Relaxed structures: KTlCl4

Films of KTlCl4 were cut with (001) or (101) faces. Each has the bulk's composition, and bare surfaces. The in-plane lattice was held at the bulk's, and all atoms relaxed.

KTlCl4 (I41/a), relaxed in PBEsol (GPAW):
{"group": "I4_1/a", "origin": 2, "cell": {"a": 6.893, "c": 15.058}, "sites": [["Cl", "16f", 0.1714, 0.4951, 0.7132], ["K", "4a", 0, 0.25, 0.125], ["Tl", "4b", 0, 0.25, 0.625]]}

KTlCl4 (I41/a), relaxed in WC (SIESTA):
{"group": "I4_1/a", "origin": 2, "cell": {"a": 6.965, "c": 15.101}, "sites": [["Cl", "16f", 0.1765, 0.4926, 0.7151], ["K", "4a", 0, 0.25, 0.125], ["Tl", "4b", 0, 0.25, 0.625]]}

The (001) surface of KTlCl4 (I41/a), 11.3 Å film, relaxed in HSE06 (VASP):
18
Lattice="7.0217 0 0 0 7.0217 0 0 0 23.2215" pbc="T T F"
Cl 1.846 1.188 6.331
Cl 5.175 5.833 6.331
Tl 3.511 0 7.64
K 0 3.511 7.771
Cl 4.661 1.725 8.967
Cl 2.36 5.296 8.967
Cl 1.142 1.727 10.308
Cl 5.879 5.295 10.308
Tl 0 0 11.611
K 3.511 3.511 11.611
Cl 5.295 1.142 12.913
Cl 1.727 5.879 12.913
Cl 1.725 2.36 14.254
Cl 5.296 4.661 14.254
K 3.511 0 15.451
Tl 0 3.511 15.581
Cl 5.833 1.846 16.891
Cl 1.188 5.175 16.891

The (001) surface of KTlCl4 (I41/a), 11.3 Å film, relaxed in PBEsol (GPAW):
18
Lattice="6.8921 0 0 0 6.8921 0 0 0 23.2215" pbc="T T F"
Cl 1.824 1.196 6.481
Cl 5.068 5.696 6.481
Tl 3.446 0 7.847
K 0 3.446 7.843
Cl 4.647 1.713 9.147
Cl 2.245 5.179 9.147
Cl 1.195 1.678 10.279
Cl 5.697 5.214 10.279
Tl 0 0 11.611
K 3.446 3.446 11.611
Cl 5.214 1.195 12.943
Cl 1.678 5.697 12.943
Cl 1.713 2.245 14.075
Cl 5.179 4.647 14.075
K 3.446 0 15.379
Tl 0 3.446 15.375
Cl 5.696 1.824 16.741
Cl 1.196 5.068 16.741

The (001) surface of KTlCl4 (I41/a), 11.3 Å film, relaxed in r2SCAN (VASP):
18
Lattice="6.955 0 0 0 6.955 0 0 0 23.2215" pbc="T T F"
Cl 1.835 1.191 6.468
Cl 5.12 5.764 6.468
Tl 3.477 0 7.831
K 0 3.477 7.82
Cl 4.678 1.734 9.124
Cl 2.277 5.221 9.124
Cl 1.194 1.697 10.283
Cl 5.761 5.258 10.283
Tl 0 0 11.611
K 3.477 3.477 11.611
Cl 5.258 1.194 12.938
Cl 1.697 5.761 12.938
Cl 1.734 2.277 14.098
Cl 5.221 4.678 14.098
K 3.477 0 15.401
Tl 0 3.477 15.39
Cl 5.764 1.835 16.754
Cl 1.191 5.12 16.754

The (001) surface of KTlCl4 (I41/a), 11.3 Å film, relaxed in WC (SIESTA):
18
Lattice="6.965 0 0 0 6.965 0 0 0 23.2215" pbc="T T F"
Cl 1.88 1.229 6.489
Cl 5.085 5.736 6.489
K 0 3.483 7.833
Tl 3.483 0 7.917
Cl 4.746 1.731 9.213
Cl 2.219 5.234 9.213
Cl 1.259 1.664 10.242
Cl 5.706 5.301 10.242
Tl 0 0 11.611
K 3.483 3.483 11.611
Cl 5.301 1.259 12.98
Cl 1.664 5.706 12.98
Cl 1.731 2.219 14.009
Cl 5.234 4.746 14.009
Tl 0 3.483 15.304
K 3.483 0 15.388
Cl 5.736 1.88 16.732
Cl 1.229 5.085 16.732

The (101) surface of KTlCl4 (I41/a), 12.6 Å film, relaxed in HSE06 (VASP):
24
Lattice="7.0217 0 0 -3.5108 8.6019 0 0 0 24.1127" pbc="T T F"
Cl 5.005 2.69 6.198
Cl -0.995 8.275 6.791
K -0.055 5.24 6.909
Cl 2.562 6.997 7.39
Tl 3.575 1.601 7.83
Cl 1.703 3.109 8.428
Cl -1.888 4.842 9.354
Tl 3.435 6.608 9.614
Cl 4.685 1.049 9.942
Cl -2.421 8.448 10.722
Cl 1.625 5.863 11.077
K 0.008 2.933 11.264
K -0.008 8.06 12.848
Cl -1.625 5.13 13.036
Cl 2.421 2.545 13.39
Cl 5.848 1.342 14.171
Tl 3.586 4.385 14.499
Cl 1.888 6.151 14.759
Cl -1.703 7.884 15.685
Tl -0.064 0.79 16.283
Cl 4.46 3.996 16.723
K 0.055 5.753 17.204
Cl 0.995 2.718 17.321
Cl 2.017 8.303 17.914

The (101) surface of KTlCl4 (I41/a), 12.6 Å film, relaxed in PBEsol (GPAW):
24
Lattice="6.8921 0 0 -3.446 8.281 0 0 0 24.1127" pbc="T T F"
Cl 4.988 2.443 6.264
K -0.074 4.985 6.9
Cl -1.133 7.914 6.947
Cl 2.38 6.827 7.463
Tl 3.539 1.479 7.966
Cl 1.749 3.102 8.538
Cl -1.85 4.593 9.306
Tl 3.36 6.375 9.638
Cl 4.665 0.927 10.072
Cl -2.259 8.198 10.669
K 0.036 2.845 11.248
Cl 1.667 5.619 11.236
Cl -1.667 4.964 12.877
K -0.036 7.738 12.865
Cl 2.259 2.385 13.444
Cl 5.673 1.375 14.041
Tl 3.532 4.208 14.474
Cl 1.85 5.99 14.806
Cl -1.749 7.481 15.575
Tl -0.092 0.823 16.146
Cl 4.512 3.756 16.649
Cl 1.133 2.669 17.166
K 0.074 5.598 17.212
Cl 1.904 8.14 17.849

The (101) surface of KTlCl4 (I41/a), 12.6 Å film, relaxed in r2SCAN (VASP):
24
Lattice="6.955 0 0 -3.4775 8.347 0 0 0 24.1127" pbc="T T F"
Cl 5.01 2.381 6.254
K -0.087 4.962 6.831
Cl -1.175 7.919 6.976
Cl 2.352 6.866 7.475
Tl 3.55 1.43 7.971
Cl 1.751 3.083 8.495
Cl -1.872 4.636 9.272
Tl 3.396 6.421 9.635
Cl 4.679 0.944 10.101
Cl -2.296 8.255 10.682
K 0.03 2.88 11.237
Cl 1.695 5.652 11.236
Cl -1.695 5.016 12.876
K -0.03 7.788 12.876
Cl 2.296 2.413 13.431
Cl 5.754 1.376 14.012
Tl 3.559 4.246 14.478
Cl 1.872 6.032 14.841
Cl -1.751 7.585 15.617
Tl -0.073 0.89 16.141
Cl 4.603 3.801 16.638
Cl 1.175 2.748 17.137
K 0.087 5.705 17.282
Cl 1.945 8.286 17.858

The (101) surface of KTlCl4 (I41/a), 12.6 Å film, relaxed in WC (SIESTA):
24
Lattice="6.965 0 0 -3.4825 8.3159 0 0 0 24.1127" pbc="T T F"
Cl 5.054 2.455 6.214
K -0.088 5.028 6.891
Cl -1.175 7.975 6.912
Cl 2.409 6.851 7.405
Tl 3.585 1.506 7.961
Cl 1.798 3.179 8.568
Cl -1.876 4.559 9.283
Tl 3.384 6.382 9.622
Cl 4.753 0.877 10.073
Cl -2.235 8.238 10.603
K 0.048 2.838 11.251
Cl 1.706 5.633 11.291
Cl -1.706 4.994 12.821
K -0.048 7.79 12.862
Cl 2.235 2.39 13.51
Cl 5.695 1.434 14.04
Tl 3.582 4.245 14.491
Cl 1.876 6.068 14.829
Cl -1.798 7.448 15.545
Tl -0.103 0.806 16.152
Cl 4.556 3.776 16.708
Cl 1.175 2.652 17.2
K 0.088 5.599 17.222
Cl 1.911 8.172 17.899
